Relaxed structures: CdZnSSe

In CdZnSSe, one Se atom in 8 was replaced by Cl or As. All runs used one cell of 32 atoms, in which the atoms and the lattice relaxed.

CdZnSSe (Pmn21), relaxed in r2SCAN:
{"group": "Pmn2_1", "cell": {"a": 4.072, "b": 7.066, "c": 6.668}, "sites": [["Cd", "2a", 0, 0.0845, 0.0086], ["S", "2a", 0, 0.0976, 0.3895], ["Se", "2a", 0, 0.4326, 0.8617], ["Zn", "2a", 0, 0.4118, 0.4919]]}

CdZnSSe (Pmn21), relaxed in PBEsol:
{"group": "Pmn2_1", "cell": {"a": 4.042, "b": 7.009, "c": 6.621}, "sites": [["Cd", "2a", 0, 0.0838, 0.0088], ["S", "2a", 0, 0.0969, 0.3889], ["Se", "2a", 0, 0.4319, 0.8621], ["Zn", "2a", 0, 0.4118, 0.4919]]}

Cl substituting for Se in CdZnSSe (Pmn21), 1 in 8, relaxed in r2SCAN:
32
Lattice="0 7.0997 6.7172 0 -7.0979 6.7153 8.1808 0.0009 6.7162" pbc="T T T"
Cd 2.063 -0.603 3.293
Zn 0 2.939 3.579
S 0 0.693 4.051
S 4.089 0.693 4.104
Cd 0 -6.606 6.625
Cd 0 0.609 6.608
Cd 4.066 0.583 6.648
Zn 2.195 -2.865 6.714
Zn 2.04 4.176 6.779
S 2.013 -0.706 7.463
S 6.116 -0.69 7.463
Se 0 3.066 7.644
Se 4.1 -4.05 7.662
Cl 0 -4.008 7.672
Se 4.081 3.048 7.663
Cd 2.043 -0.573 10.012
Cd 6.118 -0.602 10.009
Zn 4.089 -4.185 10.141
Zn 0 2.924 10.117
Zn 4.092 2.914 10.142
S 0 0.713 10.823
S 4.091 0.694 10.821
Se 2.055 -3.05 11.001
Se 6.141 -3.077 11.005
Se 2.039 4.022 11.006
Se 6.126 4.048 11.002
Zn 5.986 -2.864 13.43
Cd 4.115 0.584 13.364
Zn 6.141 4.177 13.496
S 2.065 -0.689 14.179
S 6.168 -0.705 14.179
Cd 6.138 -0.572 16.728

Cl substituting for Se in CdZnSSe (Pmn21), 1 in 8, relaxed in PBEsol:
32
Lattice="0 7.0384 6.667 0 -7.0364 6.6649 8.1207 0.001 6.6659" pbc="T T T"
Cd 2.047 -0.594 3.271
Zn 0 2.915 3.531
S 0 0.682 4.024
S 4.059 0.682 4.079
Cd 0 -6.562 6.572
Cd 0 0.604 6.557
Cd 4.033 0.573 6.599
Zn 2.162 -2.847 6.672
Zn 2.027 4.142 6.725
S 1.995 -0.693 7.412
S 6.069 -0.677 7.414
Cl 0 -3.982 7.612
Se 4.07 -4.02 7.602
Se 0 3.039 7.581
Se 4.05 3.017 7.603
Cd 2.029 -0.563 9.937
Cd 6.073 -0.593 9.937
Zn 0 2.902 10.037
Zn 4.06 -4.147 10.064
Zn 4.06 2.89 10.066
S 0 0.704 10.745
S 4.062 0.683 10.745
Se 2.041 -3.018 10.914
Se 6.098 -3.046 10.92
Se 2.023 3.992 10.921
Se 6.079 4.02 10.915
Zn 5.958 -2.846 13.338
Cd 4.088 0.574 13.265
Zn 6.094 4.143 13.391
S 2.052 -0.676 14.08
S 6.126 -0.692 14.078
Cd 6.092 -0.562 16.603

As substituting for Se in CdZnSSe (Pmn21), 1 in 8, relaxed in r2SCAN:
32
Lattice="0 7.0898 6.6889 0 -7.0899 6.689 8.0811 -0.0001 6.689" pbc="T T T"
Cd 2.003 -0.592 3.272
Zn 0 2.9 3.336
S 0 0.695 4.125
S 4.04 0.692 4.083
Cd 0 -6.405 6.648
Cd 4.068 0.612 6.623
Zn 1.955 -2.901 6.727
Cd 0 0.59 6.656
Zn 2.028 4.17 6.748
S 2.045 -0.684 7.431
S 6.073 -0.71 7.425
As 0 -4.026 7.634
Se 4.006 -4.023 7.617
Se 0 3.054 7.625
Se 4.075 3.067 7.617
Cd 2.023 -0.625 9.974
Cd 6.078 -0.592 9.961
Zn 4.032 -4.179 10.085
Zn 0 2.893 10.092
Zn 4.049 2.911 10.085
S 0 0.673 10.767
S 4.041 0.692 10.772
Se 6.057 -3.056 10.946
Se 2.024 4.034 10.946
Se 2.021 -3.074 10.982
Se 6.061 4.016 10.982
Cd 4.014 0.612 13.312
Zn 6.127 -2.901 13.416
Zn 6.053 4.17 13.437
S 2.008 -0.71 14.114
S 6.036 -0.684 14.12
Cd 6.058 -0.625 16.663

As substituting for Se in CdZnSSe (Pmn21), 1 in 8, relaxed in PBEsol:
32
Lattice="0 7.0309 6.6439 0 -7.0336 6.6468 8.0187 -0.0013 6.6453" pbc="T T T"
Cd 1.986 -0.586 3.248
Zn 0 2.874 3.318
S 0 0.684 4.103
S 4.008 0.68 4.06
Cd 0 -6.357 6.602
Cd 0 0.58 6.612
Cd 4.035 0.604 6.577
Zn 1.94 -2.878 6.682
Zn 2.015 4.136 6.705
S 2.03 -0.676 7.387
S 6.026 -0.698 7.38
As 0 -3.997 7.586
Se 3.974 -3.994 7.566
Se 0 3.025 7.574
Se 4.045 3.038 7.565
Cd 2.008 -0.62 9.906
Cd 6.032 -0.587 9.893
Zn 4 -4.149 10.018
Zn 0 2.866 10.026
Zn 4.018 2.883 10.017
S 0 0.659 10.701
S 4.011 0.679 10.705
Se 2.004 -3.047 10.91
Se 6.009 -3.029 10.872
Se 2.009 4.003 10.871
Se 6.015 3.985 10.909
Cd 3.984 0.603 13.223
Zn 6.079 -2.879 13.327
Zn 6.004 4.135 13.35
S 1.993 -0.699 14.025
S 5.988 -0.677 14.033
Cd 6.011 -0.621 16.552
